Relaxed structures: PdTe2

In PdTe2, every Pd atom was replaced by Ni, Hf or Pt. Each began in the structure of PdTe2, and the atoms and the lattice relaxed within its symmetry.

PdTe2 (P-3m1), relaxed in rev-vdW-DF2 (VASP):
{"group": "P-3m1", "cell": {"a": 4.068, "c": 5.18}, "sites": [["Pd", "1a", 0, 0, 0], ["Te", "2d", "1/3", "2/3", 0.2668]]}

PdTe2 (P-3m1), relaxed in r2SCAN+rVV10 (VASP):
{"group": "P-3m1", "cell": {"a": 4.051, "c": 5.197}, "sites": [["Pd", "1a", 0, 0, 0], ["Te", "2d", "1/3", "2/3", 0.2649]]}

PdTe2 (P-3m1), relaxed in vdW-DF-cx (SIESTA):
{"group": "P-3m1", "cell": {"a": 4.067, "c": 5.203}, "sites": [["Pd", "1a", 0, 0, 0], ["Te", "2d", "1/3", "2/3", 0.2707]]}

NiTe2 (P-3m1), relaxed in rev-vdW-DF2 (VASP):
{"group": "P-3m1", "cell": {"a": 3.864, "c": 5.245}, "sites": [["Ni", "1a", 0, 0, 0], ["Te", "2d", "1/3", "2/3", 0.2516]]}

HfTe2 (P-3m1), relaxed in rev-vdW-DF2 (VASP):
{"group": "P-3m1", "cell": {"a": 3.93, "c": 6.681}, "sites": [["Hf", "1a", 0, 0, 0], ["Te", "2d", "1/3", "2/3", 0.2662]]}

PtTe2 (P-3m1), relaxed in rev-vdW-DF2 (VASP):
{"group": "P-3m1", "cell": {"a": 4.071, "c": 5.249}, "sites": [["Pt", "1a", 0, 0, 0], ["Te", "2d", "1/3", "2/3", 0.2612]]}

PtTe2 (P-3m1), relaxed in vdW-DF-cx (SIESTA):
{"group": "P-3m1", "cell": {"a": 4.068, "c": 5.273}, "sites": [["Pt", "1a", 0, 0, 0], ["Te", "2d", "1/3", "2/3", 0.2648]]}

NiTe2 (P-3m1), held on the lattice of PdTe2, relaxed in rev-vdW-DF2 (VASP):
{"group": "P-3m1", "cell": {"a": 4.068, "c": 5.181}, "sites": [["Ni", "1a", 0, 0, 0], ["Te", "2d", "1/3", "2/3", 0.2427]]}
